Orthorhombic BaLu2V2O7 from first principles

The starting structure is that of BaNd2Mn2O7 (I4/mmm), with Mn replaced by V, and Nd replaced by Lu. With the Lu_3 pseudopotential, Lu's bonds to O and F come out up to about 1% shorter than in all-electron runs with the same functional, and volumes up to 4% smaller.

Method
VASP relaxed the atoms and the lattice in PBE+U, with PBE PAW potentials (O, V_pv, Ba_sv_GW, Lu_3), a 520 eV cutoff, Gaussian smearing of 0.05 eV, U = 3.25 eV on V d and 6×6×6 k-points along the computed cell's own vectors. r2SCAN was run once at that geometry, with no U, from the same starting spins. The spins are collinear and spin–orbit coupling is left out, so no moment has an orbital part. An atom's moment is the part within a sphere round it, so the atoms' moments needn't add up to the cell's. In a test, such moments on V to Ni lay typically 0.2 to 0.4 μB from measured ordered moments. In a test, a search of spin orders like the one below ended with antiparallel spins for three in four known antiferromagnets, and with parallel ones for seven in eight ferromagnets.

Computing times, on virtual CPUs of a shared Intel Xeon server
Method | k-points | Work | Runs | Total CPU time
PBE+U (VASP) | 6×6×6 | 1 cell of 12 atoms, relaxed | 30 | 32 h
r2SCAN (VASP) | 6×6×6 | 1 cell of 12 atoms, fixed geometry | 1 | 2.1 h
A total includes any relaxation, mostly from another method's geometry, and further runs for band edges, spin states, other properties or references, whose cells and meshes can differ.

The PBE+U formation energy is against the pure elements, each relaxed by the same method but with no U on V. It includes the fitted corrections of Wang et al. (2021) that the Materials Project uses: −0.687 eV for each O and −1.700 eV for each V. In a test on known compounds, such values lay typically 0.05 eV per atom from measured enthalpies, and over 0.18 in one case of ten. It doesn't show whether the crystal is stable against other compounds.

Structure
The crystal is orthorhombic (Imm2). Its 12-atom cell in JSON:
{"lattice_angstrom": [[0.0, -4.0909, 0.0], [-3.8456, 0.0, 0.0], [1.9228, -2.0455, -9.7554]], "species": ["O", "O", "O", "O", "O", "O", "O", "V", "V", "Ba", "Lu", "Lu"], "fractional": [[0.3785, 0.1085, 0.218], [0.8199, 0.625, 0.2511], [0.5953, 0.8916, 0.7844], [0.0698, 0.3751, 0.7513], [0.9246, 0.2161, 0.4333], [0.0011, 0.0, 0.0012], [0.3567, 0.784, 0.569], [0.8866, 0.1061, 0.2133], [0.0987, 0.894, 0.7891], [0.5174, 0.5, 0.0012], [0.2448, 0.6855, 0.3722], [0.6158, 0.3145, 0.6302]]}

Spin moments in μB, in the same order of atoms:
PBE+U: 0.02 0.00 0.02 0.00 0.00 0.01 0.00 1.84 1.84 0.00 0.01 0.01
r2SCAN: 0.02 0.00 0.02 0.00 0.00 0.01 0.00 1.80 1.80 0.00 0.01 0.01

Results
Net spin moment of the 12-atom cell: PBE+U gives 4.00 μB, r2SCAN gives 4.00 μB
Formation energy: PBE+U gives −3.223 eV/atom
Volume: PBE+U gives 12.79 Å³ per atom

In PBE+U the state given has parallel spins, and a gap at the computed k-points. Its spins started with sizes of 3 μB on V. The crystal was first relaxed from a start with parallel spins, and two other patterns of signs were then tried at that geometry. The first state was taken further. The nearest other had antiparallel spins that cancel, and lay 3 meV per atom of V above it. So small a difference leaves the true order open. While the symmetry was kept, the lowest of these states had partly filled d levels and no gap. So it was relaxed again with no symmetry, which lets the d orbitals fill otherwise. That lowered it by 91 meV per atom, and gave the structure and values here. The orders weren't compared again. Any distortions of under 0.02 Å were then averaged out. The crystal started in the space group I4/mmm and ended in Imm2. That change may belong to this one state at 0 K, and need not be seen in a sample.